Relaxed structures: Hf2NbC3

Films of Hf2NbC3 with (10-10) faces were cut to different thicknesses. Each has the bulk's composition, and bare surfaces. Indices refer to the conventional cell of the ordered crystal (P-3m1). On the cubic axes of the simpler crystal in which Nb and Hf aren't told apart, (10-10) is of the type {211}. The in-plane lattice was held at the bulk's, and all atoms relaxed.

Hf2NbC3 (P-3m1), relaxed in r2SCAN:
{"group": "P-3m1", "cell": {"a": 3.24, "c": 7.945}, "sites": [["C", "1b", 0, 0, 0.5], ["C", "2d", "1/3", "2/3", 0.8393], ["Hf", "2d", "1/3", "2/3", 0.3311], ["Nb", "1a", 0, 0, 0]]}

Hf2NbC3 (P-3m1), relaxed in PBEsol:
{"group": "P-3m1", "cell": {"a": 3.217, "c": 7.888}, "sites": [["C", "1b", 0, 0, 0.5], ["C", "2d", "1/3", "2/3", 0.8397], ["Hf", "2d", "1/3", "2/3", 0.331], ["Nb", "1a", 0, 0, 0]]}

The (10-10) surface of Hf2NbC3 (P-3m1), 5.6 Å film, relaxed in r2SCAN:
12
Lattice="3.2392 0 0 0 7.9469 0 0 0 17.6442" pbc="T T F"
Hf 0 2.58 6.721
C 0 6.871 6.682
C 1.62 3.779 7.377
Nb 1.62 7.834 7.441
Hf 0 5.332 8.175
C 0 1.357 8.471
C 1.62 6.59 9.174
Hf 1.62 2.615 9.47
Nb 0 0.113 10.203
C 0 4.168 10.267
Hf 1.62 5.367 10.924
C 1.62 1.076 10.962

The (10-10) surface of Hf2NbC3 (P-3m1), 5.6 Å film, relaxed in PBEsol:
12
Lattice="3.2169 0 0 0 7.8877 0 0 0 17.6442" pbc="T T F"
Hf 0 2.562 6.719
C 0 6.817 6.688
C 1.608 3.761 7.386
Nb 1.608 7.79 7.463
Hf 0 5.289 8.192
C 0 1.339 8.464
C 1.608 6.549 9.18
Hf 1.608 2.599 9.452
Nb 0 0.097 10.181
C 0 4.126 10.258
Hf 1.608 5.325 10.925
C 1.608 1.07 10.956

The (10-10) surface of Hf2NbC3 (P-3m1), 8.4 Å film, relaxed in r2SCAN:
18
Lattice="3.2392 0 0 0 7.9469 0 0 0 20.4307" pbc="T T F"
Hf 0 2.587 6.667
C 0 6.817 6.698
C 1.62 3.803 7.349
Nb 1.62 7.814 7.444
Hf 0 5.301 8.228
C 0 1.325 8.389
C 1.62 6.65 9.231
Hf 1.62 2.619 9.365
Nb 0 0 10.215
C 0 3.973 10.215
Hf 1.62 5.328 11.066
C 1.62 1.296 11.199
C 0 6.622 12.042
Hf 0 2.646 12.202
Nb 1.62 0.133 12.987
C 1.62 4.144 13.081
C 0 1.129 13.733
Hf 0 5.36 13.764

The (10-10) surface of Hf2NbC3 (P-3m1), 8.4 Å film, relaxed in PBEsol:
18
Lattice="3.2169 0 0 0 7.8877 0 0 0 20.4307" pbc="T T F"
Hf 0 2.576 6.675
C 0 6.766 6.711
C 1.608 3.791 7.363
Nb 1.608 7.772 7.48
Hf 0 5.261 8.258
C 0 1.311 8.39
C 1.608 6.605 9.241
Hf 1.608 2.597 9.362
Nb 0 0 10.215
C 0 3.944 10.215
Hf 1.608 5.291 11.068
C 1.608 1.283 11.189
C 0 6.577 12.04
Hf 0 2.626 12.173
Nb 1.608 0.116 12.95
C 1.608 4.097 13.068
C 0 1.121 13.72
Hf 0 5.312 13.755

The (10-10) surface of Hf2NbC3 (P-3m1), 11.1 Å film, relaxed in r2SCAN:
24
Lattice="3.2392 0 0 0 7.9469 0 0 0 23.2172" pbc="T T F"
Hf 0 2.586 6.651
C 0 6.804 6.694
C 1.62 3.8 7.342
Nb 1.62 7.808 7.416
Hf 0 5.301 8.233
C 0 1.323 8.384
C 1.62 6.642 9.231
Hf 1.62 2.612 9.333
Nb 0 0.009 10.204
C 0 3.981 10.215
Hf 1.62 5.314 11.091
C 1.62 1.266 11.151
Hf 0 2.633 12.126
C 0 6.681 12.066
C 1.62 3.966 13.002
Nb 1.62 7.938 13.014
Hf 0 5.335 13.884
C 0 1.305 13.986
C 1.62 6.624 14.834
Hf 1.62 2.645 14.984
Nb 0 0.139 15.802
C 0 4.147 15.875
C 1.62 1.143 16.523
Hf 1.62 5.361 16.566

The (10-10) surface of Hf2NbC3 (P-3m1), 11.1 Å film, relaxed in PBEsol:
24
Lattice="3.2169 0 0 0 7.8877 0 0 0 23.2172" pbc="T T F"
Hf 0 2.577 6.672
C 0 6.749 6.721
C 1.608 3.788 7.366
Nb 1.608 7.76 7.473
Hf 0 5.257 8.276
C 0 1.305 8.388
Hf 1.608 2.588 9.346
C 1.608 6.597 9.25
C 0 3.948 10.22
Nb 0 7.886 10.227
Hf 1.608 5.276 11.104
C 1.608 1.261 11.154
Hf 0 2.612 12.113
C 0 6.627 12.064
Nb 1.608 0.001 12.99
C 1.608 3.94 12.998
Hf 0 5.3 13.871
C 0 1.29 13.967
C 1.608 6.582 14.829
Hf 1.608 2.631 14.941
Nb 0 0.127 15.744
C 0 4.1 15.851
C 1.608 1.139 16.496
Hf 1.608 5.311 16.545
